Relaxed structures: In5AlN4P2

A uniaxial stress strained In5AlN4P2 along [11-20]. Positive strain is tensile. Indices refer to the conventional cell of the ordered crystal (P3m1). The atoms and the rest of the lattice relaxed, so that the only stress is the imposed one.

In5AlN4P2 (P3m1), relaxed in PBEsol (VASP):
{"group": "P3m1", "cell": {"a": 3.635, "c": 18.329}, "sites": [["Al", "1b", "1/3", "2/3", 0.0139], ["In", "1b", "1/3", "2/3", 0.3033], ["In", "1b", "1/3", "2/3", 0.6642], ["In", "1c", "2/3", "1/3", 0.1499], ["In", "1c", "2/3", "1/3", 0.5108], ["In", "1c", "2/3", "1/3", 0.8704], ["N", "1b", "1/3", "2/3", 0.1156], ["N", "1c", "2/3", "1/3", 0.2685], ["N", "1c", "2/3", "1/3", 0.6282], ["N", "1c", "2/3", "1/3", 0.9891], ["P", "1b", "1/3", "2/3", 0.4431], ["P", "1b", "1/3", "2/3", 0.8031]]}

In5AlN4P2 (P3m1), -2% uniaxial strain along [11-20], relaxed in r2SCAN (VASP):
{"group": "Cm", "cell": {"a": 6.4, "b": 3.586, "c": 18.353, "beta": 90.11}, "sites": [["Al", "2a", 0.1706, 0.5, 0.0143], ["In", "2a", 0.166, 0.5, 0.6645], ["In", "2a", 0.1693, 0.5, 0.3042], ["In", "2a", 0.332, 0, 0.8697], ["In", "2a", 0.3348, 0, 0.5102], ["In", "2a", 0.3366, 0, 0.15], ["N", "2a", 0.1656, 0.5, 0.1153], ["N", "2a", 0.3294, 0, 0.9888], ["N", "2a", 0.3358, 0, 0.6279], ["N", "2a", 0.3392, 0, 0.2684], ["P", "2a", 0.1589, 0.5, 0.8033], ["P", "2a", 0.1619, 0.5, 0.4434]]}

In5AlN4P2 (P3m1), -2% uniaxial strain along [11-20], relaxed in PBEsol (VASP):
{"group": "Cm", "cell": {"a": 6.349, "b": 3.563, "c": 18.404, "beta": 90.17}, "sites": [["Al", "2a", 0.1687, 0.5, 0.0139], ["In", "2a", 0.1664, 0.5, 0.6644], ["In", "2a", 0.1691, 0.5, 0.3037], ["In", "2a", 0.3327, 0, 0.8707], ["In", "2a", 0.3345, 0, 0.5111], ["In", "2a", 0.3361, 0, 0.1503], ["N", "2a", 0.1651, 0.5, 0.1153], ["N", "2a", 0.3311, 0, 0.9888], ["N", "2a", 0.3361, 0, 0.6279], ["N", "2a", 0.3389, 0, 0.2683], ["P", "2a", 0.1597, 0.5, 0.8027], ["P", "2a", 0.1617, 0.5, 0.4428]]}

In5AlN4P2 (P3m1), -1% uniaxial strain along [11-20], relaxed in r2SCAN (VASP):
{"group": "Cm", "cell": {"a": 6.369, "b": 3.622, "c": 18.32, "beta": 90.06}, "sites": [["Al", "2a", 0.1685, 0.5, 0.0142], ["In", "2a", 0.1664, 0.5, 0.6645], ["In", "2a", 0.1679, 0.5, 0.3039], ["In", "2a", 0.3327, 0, 0.8696], ["In", "2a", 0.3342, 0, 0.5101], ["In", "2a", 0.3349, 0, 0.1497], ["N", "2a", 0.166, 0.5, 0.1154], ["N", "2a", 0.3315, 0, 0.989], ["N", "2a", 0.3347, 0, 0.628], ["N", "2a", 0.3362, 0, 0.2684], ["P", "2a", 0.1628, 0.5, 0.8036], ["P", "2a", 0.1643, 0.5, 0.4435]]}

In5AlN4P2 (P3m1), -1% uniaxial strain along [11-20], relaxed in PBEsol (VASP):
{"group": "Cm", "cell": {"a": 6.324, "b": 3.599, "c": 18.367, "beta": 90.09}, "sites": [["Al", "2a", 0.1677, 0.5, 0.0139], ["In", "2a", 0.1665, 0.5, 0.6643], ["In", "2a", 0.1679, 0.5, 0.3035], ["In", "2a", 0.3331, 0, 0.8706], ["In", "2a", 0.3339, 0, 0.5109], ["In", "2a", 0.3347, 0, 0.1501], ["N", "2a", 0.1659, 0.5, 0.1154], ["N", "2a", 0.3323, 0, 0.989], ["N", "2a", 0.3347, 0, 0.6281], ["N", "2a", 0.3362, 0, 0.2684], ["P", "2a", 0.1631, 0.5, 0.8029], ["P", "2a", 0.1641, 0.5, 0.4429]]}

In5AlN4P2 (P3m1), +1% uniaxial strain along [11-20], relaxed in r2SCAN (VASP):
{"group": "Cm", "cell": {"a": 6.309, "b": 3.696, "c": 18.255, "beta": 90.07}, "sites": [["Al", "2a", 0.3348, 0, 0.0143], ["In", "2a", 0.166, 0.5, 0.8693], ["In", "2a", 0.1676, 0.5, 0.5098], ["In", "2a", 0.1681, 0.5, 0.1493], ["In", "2a", 0.3332, 0, 0.6643], ["In", "2a", 0.3346, 0, 0.3035], ["N", "2a", 0.1652, 0.5, 0.9894], ["N", "2a", 0.1681, 0.5, 0.6282], ["N", "2a", 0.1695, 0.5, 0.2685], ["N", "2a", 0.3326, 0, 0.1158], ["P", "2a", 0.3295, 0, 0.804], ["P", "2a", 0.331, 0, 0.4437]]}

In5AlN4P2 (P3m1), +1% uniaxial strain along [11-20], relaxed in PBEsol (VASP):
{"group": "Cm", "cell": {"a": 6.27, "b": 3.672, "c": 18.287, "beta": 90.09}, "sites": [["Al", "2a", 0.3342, 0, 0.0139], ["In", "2a", 0.1664, 0.5, 0.8702], ["In", "2a", 0.1673, 0.5, 0.5106], ["In", "2a", 0.168, 0.5, 0.1497], ["In", "2a", 0.3333, 0, 0.6641], ["In", "2a", 0.3346, 0, 0.3031], ["N", "2a", 0.1657, 0.5, 0.9893], ["N", "2a", 0.1681, 0.5, 0.6283], ["N", "2a", 0.1695, 0.5, 0.2686], ["N", "2a", 0.3324, 0, 0.1158], ["P", "2a", 0.3297, 0, 0.8033], ["P", "2a", 0.3307, 0, 0.4432]]}

In5AlN4P2 (P3m1), +2% uniaxial strain along [11-20], relaxed in r2SCAN (VASP):
{"group": "Cm", "cell": {"a": 6.284, "b": 3.732, "c": 18.214, "beta": 90.15}, "sites": [["Al", "2a", 0.336, 0, 0.0143], ["In", "2a", 0.1653, 0.5, 0.8692], ["In", "2a", 0.1683, 0.5, 0.5096], ["In", "2a", 0.1694, 0.5, 0.1491], ["In", "2a", 0.3332, 0, 0.6641], ["In", "2a", 0.336, 0, 0.3033], ["N", "2a", 0.164, 0.5, 0.9895], ["N", "2a", 0.1694, 0.5, 0.6284], ["N", "2a", 0.1724, 0.5, 0.2686], ["N", "2a", 0.3318, 0, 0.116], ["P", "2a", 0.3257, 0, 0.8041], ["P", "2a", 0.3285, 0, 0.4439]]}

In5AlN4P2 (P3m1), +2% uniaxial strain along [11-20], relaxed in PBEsol (VASP):
{"group": "Cm", "cell": {"a": 6.246, "b": 3.708, "c": 18.243, "beta": 90.19}, "sites": [["Al", "2a", 0.3349, 0, 0.0139], ["In", "2a", 0.1659, 0.5, 0.87], ["In", "2a", 0.168, 0.5, 0.5103], ["In", "2a", 0.1692, 0.5, 0.1495], ["In", "2a", 0.3334, 0, 0.6638], ["In", "2a", 0.336, 0, 0.303], ["N", "2a", 0.1648, 0.5, 0.9894], ["N", "2a", 0.1696, 0.5, 0.6284], ["N", "2a", 0.1724, 0.5, 0.2687], ["N", "2a", 0.3315, 0, 0.116], ["P", "2a", 0.326, 0, 0.8035], ["P", "2a", 0.3282, 0, 0.4434]]}

In5AlN4P2 (P3m1), +2% uniaxial strain along [11-20], other dimensions held, relaxed in r2SCAN (VASP):
{"group": "Cm", "cell": {"a": 6.338, "b": 3.732, "c": 18.287, "beta": 90.0}, "sites": [["Al", "2a", 0.336, 0, 0.0144], ["In", "2a", 0.166, 0.5, 0.8691], ["In", "2a", 0.168, 0.5, 0.5095], ["In", "2a", 0.1684, 0.5, 0.1491], ["In", "2a", 0.3327, 0, 0.664], ["In", "2a", 0.3347, 0, 0.3033], ["N", "2a", 0.1645, 0.5, 0.9894], ["N", "2a", 0.1681, 0.5, 0.6283], ["N", "2a", 0.1702, 0.5, 0.2685], ["N", "2a", 0.3323, 0, 0.1159], ["P", "2a", 0.3286, 0, 0.8044], ["P", "2a", 0.3304, 0, 0.4441]]}

In5AlN4P2 (P3m1), +2% uniaxial strain along [11-20], other dimensions held, relaxed in PBEsol (VASP):
{"group": "Cm", "cell": {"a": 6.297, "b": 3.708, "c": 18.329, "beta": 90.0}, "sites": [["Al", "2a", 0.3351, 0, 0.014], ["In", "2a", 0.1668, 0.5, 0.87], ["In", "2a", 0.1679, 0.5, 0.5103], ["In", "2a", 0.1681, 0.5, 0.1495], ["In", "2a", 0.3327, 0, 0.6638], ["In", "2a", 0.3343, 0, 0.3029], ["N", "2a", 0.1654, 0.5, 0.9892], ["N", "2a", 0.1683, 0.5, 0.6284], ["N", "2a", 0.1699, 0.5, 0.2686], ["N", "2a", 0.332, 0, 0.1159], ["P", "2a", 0.3292, 0, 0.8037], ["P", "2a", 0.3303, 0, 0.4436]]}
